Relaxed structures: Hf2ZrTiN4

Hydrostatic pressure was applied to Hf2ZrTiN4. The atoms and the lattice relaxed at each pressure.

Hf2ZrTiN4 (Cmmm), at 2 GPa, relaxed in PBEsol (VASP):
{"group": "Cmmm", "cell": {"a": 6.265, "b": 8.864, "c": 3.14}, "sites": [["Hf", "4e", 0.25, 0.25, 0], ["N", "4g", 0.2384, 0, 0], ["N", "4j", 0, 0.2442, 0.5], ["Ti", "2d", 0, 0, 0.5], ["Zr", "2c", 0, 0.5, 0.5]]}

Hf2ZrTiN4 (Cmmm), at 4 GPa, relaxed in PBEsol (VASP):
{"group": "Cmmm", "cell": {"a": 6.251, "b": 8.844, "c": 3.133}, "sites": [["Hf", "4e", 0.25, 0.25, 0], ["N", "4g", 0.2382, 0, 0], ["N", "4j", 0, 0.2441, 0.5], ["Ti", "2d", 0, 0, 0.5], ["Zr", "2c", 0, 0.5, 0.5]]}

Hf2ZrTiN4 (Cmmm), at 8 GPa, relaxed in PBEsol (VASP):
{"group": "Cmmm", "cell": {"a": 6.225, "b": 8.806, "c": 3.119}, "sites": [["Hf", "4e", 0.25, 0.25, 0], ["N", "4g", 0.2379, 0, 0], ["N", "4j", 0, 0.2439, 0.5], ["Ti", "2d", 0, 0, 0.5], ["Zr", "2c", 0, 0.5, 0.5]]}
